Relaxed structures: Ba4AgAu2Bi

The Ag and Au atoms of Ba4AgAu2Bi were arranged in different patterns on the sites that they share. All patterns used one cell of 16 atoms with 6 of these sites, and the atoms and the lattice relaxed.

Ba4AgAu2Bi (R3m), R3m order with 75% unlike pairs, relaxed in PBEsol:
{"group": "R3m", "cell": {"a": 5.645, "c": 56.905}, "sites": [["Ag", "3a", 0, 0, 0.0004], ["Ag", "3a", 0, 0, 0.8738], ["Au", "3a", 0, 0, 0.126], ["Au", "3a", 0, 0, 0.3708], ["Au", "3a", 0, 0, 0.501], ["Au", "3a", 0, 0, 0.6283], ["Ba", "3a", 0, 0, 0.0614], ["Ba", "3a", 0, 0, 0.1851], ["Ba", "3a", 0, 0, 0.3124], ["Ba", "3a", 0, 0, 0.4404], ["Ba", "3a", 0, 0, 0.5608], ["Ba", "3a", 0, 0, 0.6874], ["Ba", "3a", 0, 0, 0.8132], ["Ba", "3a", 0, 0, 0.9395], ["Bi", "3a", 0, 0, 0.2489], ["Bi", "3a", 0, 0, 0.7505]]}

Ba4AgAu2Bi (R3m), R3m order with 50% unlike pairs, relaxed in r2SCAN:
{"group": "R3m", "cell": {"a": 5.749, "c": 29.096}, "sites": [["Ag", "3a", 0, 0, 0.2559], ["Au", "3a", 0, 0, 0.7444], ["Au", "3a", 0, 0, 0.9978], ["Ba", "3a", 0, 0, 0.1195], ["Ba", "3a", 0, 0, 0.3747], ["Ba", "3a", 0, 0, 0.6291], ["Ba", "3a", 0, 0, 0.8772], ["Bi", "3a", 0, 0, 0.5013]]}

Ba4AgAu2Bi (R3m), R3m order with 50% unlike pairs, relaxed in PBEsol:
{"group": "R3m", "cell": {"a": 5.655, "c": 28.197}, "sites": [["Ag", "3a", 0, 0, 0.7484], ["Au", "3a", 0, 0, 0.0022], ["Au", "3a", 0, 0, 0.2508], ["Ba", "3a", 0, 0, 0.1223], ["Ba", "3a", 0, 0, 0.3705], ["Ba", "3a", 0, 0, 0.6257], ["Ba", "3a", 0, 0, 0.8812], ["Bi", "3a", 0, 0, 0.4988]]}

Ba4AgAu2Bi (R3m), R3m order with 25% unlike pairs, relaxed in r2SCAN:
{"group": "R3m", "cell": {"a": 5.729, "c": 59.226}, "sites": [["Ag", "3a", 0, 0, 0.6301], ["Ag", "3a", 0, 0, 0.999], ["Au", "3a", 0, 0, 0.1304], ["Au", "3a", 0, 0, 0.3689], ["Au", "3a", 0, 0, 0.5], ["Au", "3a", 0, 0, 0.8705], ["Ba", "3a", 0, 0, 0.0616], ["Ba", "3a", 0, 0, 0.1865], ["Ba", "3a", 0, 0, 0.3131], ["Ba", "3a", 0, 0, 0.441], ["Ba", "3a", 0, 0, 0.5589], ["Ba", "3a", 0, 0, 0.6884], ["Ba", "3a", 0, 0, 0.8139], ["Ba", "3a", 0, 0, 0.9372], ["Bi", "3a", 0, 0, 0.2498], ["Bi", "3a", 0, 0, 0.7508]]}

Ba4AgAu2Bi (R3m), R3m order with 25% unlike pairs, relaxed in PBEsol:
{"group": "R3m", "cell": {"a": 5.652, "c": 56.774}, "sites": [["Ag", "3a", 0, 0, 0.0008], ["Ag", "3a", 0, 0, 0.3728], ["Au", "3a", 0, 0, 0.1267], ["Au", "3a", 0, 0, 0.5002], ["Au", "3a", 0, 0, 0.6277], ["Au", "3a", 0, 0, 0.8729], ["Ba", "3a", 0, 0, 0.0626], ["Ba", "3a", 0, 0, 0.1861], ["Ba", "3a", 0, 0, 0.3118], ["Ba", "3a", 0, 0, 0.441], ["Ba", "3a", 0, 0, 0.5595], ["Ba", "3a", 0, 0, 0.6864], ["Ba", "3a", 0, 0, 0.8137], ["Ba", "3a", 0, 0, 0.9384], ["Bi", "3a", 0, 0, 0.2492], ["Bi", "3a", 0, 0, 0.7501]]}
